Crystal record: LaVZn2 (P4/mmm)

LaVZn2 was derived from LaMnZn2 (P4/mmm; itself made from MnZn by substitution) by replacing Mn by V.

Structure relaxed by PBEsol in the program VASP. Relaxed separately: the machine-learned potential PET-OMat-S and r2SCAN (our DFT code).

Computing times, on virtual CPUs of a shared Intel Xeon (Granite Rapids) server
Method | k-points | One run
PBEsol (VASP) | 12×12×5 | not given
r2SCAN (our DFT code) | 12×12×5 | 74 s on 2 CPUs
PET-OMat-S | n/a | under 1 s on 1 CPU
One run is the wall time to compute the 4-atom cell from scratch, at fixed geometry with those k-points, plus any analysis of its bands, orbitals and charges, which differs between methods.

A machine-learned potential finds that this structure, once disturbed, distorts and gains at least 63 meV per atom. The density of states is a broadened average over interpolated bands, and can be 20% or more from the value at the Fermi level itself. In a related crystal, the density of states at E_F still moved on a denser k-mesh. The Fermi velocity is from interpolated bands, which at times puts it 10 to 20% too low. Bulk LaVZn2 was computed with parallel spins. At its relaxed geometry under PBEsol, the lower of two antiparallel starts ends about 25 meV per magnetic atom lower, so the moment, gap and stability given are not the ground state's.

The crystal is tetragonal (P4/mmm). Its primitive cell in extended XYZ format, in Å:
4
Lattice="-3.3019 0 0 0 -3.3019 0 0 0 6.8794" pbc="T T T"
V 0 0 0
Zn -1.651 -1.651 1.271
Zn -1.651 -1.651 5.608
La 0 0 3.44

Formation energy (eV/atom): PBEsol gives 0.066, PET-OMat-S gives 0.046
Spin moment per atom (μB): PBEsol gives 0.44, r2SCAN gives 0.64
Volume per atom (Å³): PBEsol gives 18.75, PET-OMat-S gives 19.94
Bulk modulus (GPa): PET-OMat-S gives 54
Density of states at E_F (states/eV per atom): PBEsol gives 0.99, r2SCAN gives 0.68
Mean Fermi velocity (10⁵ m/s): PBEsol gives 2.4, r2SCAN gives 3.2

It has no band gap in PBEsol, and the states at the Fermi level are mainly V d.

At 0 K, PET-OMat-S finds it unstable, with imaginary vibration in a supercell of 64 atoms (down to 72i cm⁻¹). In PBEsol it is unstable against its elements.